Tetragonal Cd3ZnIn2 from first principles

Cd3ZnIn2 was modelled from Mg3ZnIn2 (P4/mmm) by replacing Mg by Cd.

The geometry is from r2SCAN (our DFT code, 500 eV cutoff) under symmetry constraints. Values from the hybrid HSE06 (our DFT code) follow a separate relaxation.

Computing times, on virtual CPUs of a shared AMD EPYC server
Method | k-points | One run
r2SCAN (our DFT code) | 12×12×3 | 41 s on 1 CPU
r2SCAN (VASP) | 12×12×3 | not given
r2SCAN+SOC (our DFT code) | 12×12×3 | 97 s on 2 CPUs
rMS-RPBEl (VASP) | 12×12×3 | not given
HSE06 (our DFT code) | 10×10×3 | 98 s on 6 CPUs
One run is the wall time to compute the 6-atom cell from scratch, at fixed geometry with those k-points, plus any analysis of its bands, orbitals and charges, which differs between methods.

A machine-learned potential finds that this structure, once disturbed, distorts and gains at least 9 meV per atom. The plasma energy is the unscreened one, from the bands' slopes on the Fermi surface, which was sampled on a fine grid of its own, and not on the k-mesh. It is not the plasmon's energy, which is shifted by transitions between bands. Among metals that have been measured, Drude fits to optical data mostly come within 10% of such values for simple and noble metals. They are up to about 40% lower for transition metals and their compounds, and lower still for strongly correlated ones. The mean over directions is a root mean square. The product ρλ of resistivity and mean free path follows from the Fermi surface alone, which was sampled on a fine grid of its own, and not on the k-mesh. It assumes one mean free path λ for all electrons, and gives neither ρ nor λ by itself. The smaller it is, the less resistivity a thin film's or wire's surfaces add. As a guide to real films it is rough: among metals that have been measured, fits to resistivity against thickness match it for some, and are larger for most, at times tenfold. The mean over directions is a harmonic one. HSE06 tends to make a metal's bands too wide and its moments too large, so a GGA is often nearer to measurement.

data_Cd3ZnIn2
_symmetry_space_group_name_H-M 'P4/mmm'
_symmetry_Int_Tables_number 123
_cell_length_a 3.149
_cell_length_b 3.149
_cell_length_c 13.258
_cell_angle_alpha 90
_cell_angle_beta 90
_cell_angle_gamma 90
loop_
_atom_site_label
_atom_site_fract_x
_atom_site_fract_y
_atom_site_fract_z
Cd1 0 0 0
Cd2 0 0 0.3605
Zn1 0.5 0.5 0.5
In1 0.5 0.5 0.1793

Property | r2SCAN | HSE06
Formation energy (eV/atom) | 0.064 | 0.044
Volume per atom (Å³) | 21.91 | 22.58
Drude plasma energy (mean over directions), in eV | 9.33 | n/a
Resistivity times mean free path, ρλ (mean over directions), in 10⁻¹⁶ Ω m² | 8.51 | n/a

It has no band gap in r2SCAN. It has none in HSE06 either.

At 0 K, HSE06 finds no imaginary vibration at the zone centre, though the machine-learned potential PET-OMat-S finds a vibration that is very soft or unstable. In r2SCAN it is unstable against its elements.